Computed properties of Sc4AlN5 (C2/m)

The starting structure is that of ScN (Fm-3m), with 1/5 of the Sc replaced by Al in one ordered arrangement.

How was it computed?
The geometry is from PBEsol (420 eV cutoff) under symmetry constraints. Single-point runs followed with the hybrid HSEsol. Values from the machine-learned potential PET-OMAD-S follow a separate relaxation.

Computing times, on virtual CPUs of a shared Intel Xeon (Granite Rapids) server
Method | k-points | One run
PBEsol | 8×8×8 | 58 s on 2 CPUs
r2SCAN | 8×8×8 | 74 s on 4 CPUs
HSEsol | 5×5×5 | 5.8 min on 2 CPUs
PET-OMAD-S | n/a | under 1 s on 1 CPU
One run is the wall time to compute the 10-atom cell from scratch, at fixed geometry with those k-points, plus any analysis of its bands, orbitals and charges, which differs between methods.

The HSEsol k-mesh misses a band edge, which was reached by a step of 0.17 eV along the PBEsol bands.

What does the calculation predict?
Band gap (eV): PBEsol gives 0.12, HSEsol gives 1.13
Formation energy (eV/atom): PBEsol gives −1.862, PET-OMAD-S gives −1.896
Volume per atom (Å³): PBEsol gives 10.62, PET-OMAD-S gives 10.60
Bulk modulus (GPa): PBEsol gives 217, PET-OMAD-S gives 209

What has been measured?
A sample of this composition has been made, with a cell that fits Fm-3m (Deng et al., 2015).

What is known of its stability?
At 0 K, PBEsol finds no imaginary vibration at the zone centre.

Where are the atoms?
The crystal is monoclinic (C2/m). Its primitive cell in extended XYZ format, in Å:
10
Lattice="0 -3.1072 0 -5.1448 1.5536 -0.0137 -1.4207 1.5536 -6.6478" pbc="T T T"
N -0.937 -1.554 -1.946
N -2.74 1.554 -6.027
N -3.283 0 -3.331
N -3.825 -1.554 -0.634
N -5.628 1.554 -4.715
Al 0 -1.554 0
Sc -1.869 -1.554 -4.014
Sc -2.351 0 -1.314
Sc -4.214 0 -5.347
Sc -4.697 1.554 -2.647

Sc has 6 N at 2.19 to 2.27 Å; Al has 6 N at 2.13 to 2.16 Å.